Crystal record: ErCo2Ge (Pnma)

The starting structure is that of GdPt2Si (Pnma), with Gd replaced by Er, Pt replaced by Co, and Si replaced by Ge.

Method
VASP relaxed the atoms and the lattice in PBE, with PBE PAW potentials (Co, Ge_d, Er_3), a 520 eV cutoff, Gaussian smearing of 0.1 eV and 4×4×5 k-points along the computed cell's own vectors. The spins are collinear and spin–orbit coupling is left out, so no moment has an orbital part. An atom's moment is the part within a sphere round it, so the atoms' moments needn't add up to the cell's. In a test, such moments on V to Ni lay typically 0.2 to 0.4 μB from measured ordered moments. In a test, a search of spin orders like the one below ended with antiparallel spins for three in four known antiferromagnets, and with parallel ones for seven in eight ferromagnets.

Computing times, on virtual CPUs of a shared Intel Xeon server
Method | k-points | Work | Runs | Total CPU time
PBE (VASP) | 4×4×5 | 1 cell of 16 atoms, relaxed | 5 | 3.8 h
A total includes any relaxation, mostly from another method's geometry, and further runs for band edges, spin states, other properties or references, whose cells and meshes can differ.

A machine-learned potential finds that the relaxed structure, once disturbed, distorts and gains about 37 meV per atom or more. The 4f electrons of Er are frozen in the core, as in Er³⁺, so no computed moment includes theirs. By Hund's rules the free ion has 9 μB, from spin and orbit together, and a crystal's field can lower that. The PBE formation energy is against the pure elements, each relaxed by the same method, and has no fitted corrections. In a test on known compounds, such values lay typically 0.05 eV per atom from measured enthalpies, and over 0.18 in one case of ten. It doesn't show whether the crystal is stable against other compounds.

Structure
The crystal is orthorhombic (Pnma). Its 16-atom cell in extended XYZ format, in Å:
16
Lattice="7.0854 0 0 0 6.4563 0 0 0 5.421" pbc="T T T"
Co 5.867 3.589 4.941
Co 2.325 6.095 3.191
Co 1.218 0.361 0.48
Co 4.761 2.867 2.23
Co 1.218 2.867 0.48
Co 4.761 0.361 2.23
Co 5.867 6.095 4.941
Co 2.325 3.589 3.191
Ge 4.395 4.842 3.53
Ge 0.852 4.842 4.601
Ge 2.69 1.614 1.891
Ge 6.233 1.614 0.82
Er 6.875 4.842 1.911
Er 3.333 4.842 0.8
Er 0.21 1.614 3.51
Er 3.753 1.614 4.621

Spin moments in μB, without the 4f electrons of Er, in the same order of atoms:
PBE: 0.62 0.62 0.62 0.62 0.62 0.62 0.62 0.62 −0.01 −0.01 −0.01 −0.01 −0.10 −0.10 −0.10 −0.10

Results
Net spin moment of the 16-atom cell, without the 4f electrons of Er: PBE gives 4.45 μB
Formation energy: PBE gives −0.395 eV/atom
Volume: PBE gives 15.50 Å³ per atom

In PBE the state given has parallel spins, and no gap or one of under 0.1 eV. Its spins started with sizes of 2.5 μB on Co. The crystal was first relaxed from a start with parallel spins, and two other patterns of signs were then tried at that geometry. The first state is the one given. The nearest other had no atom with a moment of 0.1 μB or more, with a net moment of 0.00 μB for this cell, and lay 10 meV per atom of Co above it. An order that wasn't tried may lie lower. The relaxation kept the symmetry of the atoms and their starting spins. Any distortions of under 0.02 Å were then averaged out.